Computed properties of NbW2Mo2 (R-3m)

The starting structure is that of Mo (Fm-3m), with 2/5 of the Mo replaced by W and 1/5 of the Mo replaced by Nb in one ordered arrangement.

Method
We optimised the atoms and lattice with plane-wave PBE in VASP, keeping the symmetry. We then ran SCAN (VASP) on the result. For comparison we relaxed it with the machine-learned potential SevenNet-0.

Computing times, on virtual CPUs of a shared server
Method | k-points | One run
PBE (VASP) | 13×13×13 | 3.3 min on 2 CPUs
SCAN (VASP) | 13×13×13 | 5.2 min on 4 CPUs
SevenNet-0 | n/a | under 1 s on 1 CPU
One run is the wall time to compute the 5-atom cell from scratch, at fixed geometry with those k-points, plus any analysis of its bands, orbitals and charges, which differs between methods.

A machine-learned potential finds that this structure, once disturbed, distorts and gains at least 400 meV per atom. The density of states is a broadened average over interpolated bands, and can be 20% or more from the value at the Fermi level itself.

Properties
Formation energy (eV/atom): PBE gives 0.362, SevenNet-0 gives 0.013
Volume per atom (Å³): PBE gives 16.82, SevenNet-0 gives 16.84
Density of states at E_F (states/eV per atom): PBE gives 0.79, SCAN gives 0.69

It has no band gap in PBE, and the states at the Fermi level are mainly Mo d and W d.

Stability
At 0 K, SevenNet-0 finds it unstable against strain. In PBE it is unstable against its elements.

Structure
data_NbW2Mo2
_symmetry_space_group_name_H-M 'R-3m'
_symmetry_Int_Tables_number 166
_cell_length_a 3.023
_cell_length_b 3.023
_cell_length_c 31.876
_cell_angle_alpha 90
_cell_angle_beta 90
_cell_angle_gamma 120
loop_
_atom_site_label
_atom_site_fract_x
_atom_site_fract_y
_atom_site_fract_z
Nb1 0 0 0.5
Mo1 0 0 0.3005
W1 0 0 0.0975